Relaxed structures: HfZnO3

In HfZnO3, a fraction x of the Zn atoms was replaced by Hg. Every composition used one cell of 10 atoms with 2 of these sites, and the atoms and the lattice relaxed.

HfZnO3 (R32), relaxed in PBE (SIESTA):
{"group": "R32", "cell": {"a": 5.329, "c": 14.638}, "sites": [["Hf", "6c", 0, 0, 0.3952], ["O", "9d", 0, 0.6828, 0], ["O", "9e", 0, 0.2913, 0.5], ["Zn", "6c", 0, 0, 0.1166]]}

Hf2ZnHgO6 (R3), relaxed in PBE (SIESTA):
{"group": "R3", "cell": {"a": 5.499, "c": 14.755}, "sites": [["Hf", "3a", 0, 0, 0.396], ["Hf", "3a", 0, 0, 0.6078], ["Hg", "3a", 0, 0, 0.8589], ["O", "9b", 0.0049, 0.6784, 0.6754], ["O", "9b", 0.0841, 0.3672, 0.1687], ["Zn", "3a", 0, 0, 0.105]]}

HfHgO3 (R32), relaxed in PBE (SIESTA):
{"group": "R32", "cell": {"a": 5.856, "c": 15.492}, "sites": [["Hf", "6c", 0, 0, 0.3932], ["Hg", "6c", 0, 0, 0.1742], ["O", "9d", 0, 0.59, 0], ["O", "9e", 0, 0.2562, 0.5]]}
